Computed properties of ZrTaWSi6 (P2)

This crystal was modelled from ZrTaVSi6 (P2; itself made from TaSi2 by substitution) by replacing V by W.

How was it computed?
r2SCAN: meta-GGA DFT (VASP), gave the structure
PBEsol: plane-wave DFT (VASP), relaxed for itself
PET-OMAD-S: machine-learned potential, relaxed for itself

Computing times, on virtual CPUs of a shared server
Method | k-points | One run
r2SCAN (VASP) | 8×5×8 | not given
r2SCAN (GPAW) | 8×5×8 | 8 min on 8 CPUs
PBEsol (VASP) | 8×5×8 | not given
r2SCAN+rVV10 (VASP) | 8×5×8 | not given
PET-OMAD-S | n/a | under 1 s on 1 CPU
One run is the wall time to compute the 9-atom cell from scratch, at fixed geometry with those k-points, plus any analysis of its bands, orbitals and charges, which differs between methods.

The density of states is a broadened average over interpolated bands, and can be 20% or more from the value at the Fermi level itself.

What does the calculation predict?
Property | Method and value
Formation energy (eV/atom) | r2SCAN gives −0.387, PBEsol gives −0.535, PET-OMAD-S gives −0.524
Volume per atom (Å³) | r2SCAN gives 14.68, PBEsol gives 14.53, PET-OMAD-S gives 14.50
Bulk modulus (GPa) | PET-OMAD-S gives 169
Density of states at E_F (states/eV per atom) | r2SCAN gives 0.29, PBEsol gives 0.31

It has no band gap in r2SCAN, and the states at the Fermi level are mainly W d, Ta d and Zr d.

What is known of its stability?
At 0 K, PET-OMAD-S finds no imaginary vibration in a supercell of 72 atoms.

Where are the atoms?
Monoclinic, P2 (No. 3), with a = 4.781 Å, b = 6.588 Å, c = 4.807 Å, β = 119.3°
Si 2e (0.844, 0.504, 0.153), 2e (0.157, 0.837, 0.321), 2e (0.318, 0.160, 0.154)
W 1c (1/2, 0.833, 0)
Zr 1d (1/2, 0.498, 1/2)
Ta 1b (0, 0.169, 1/2)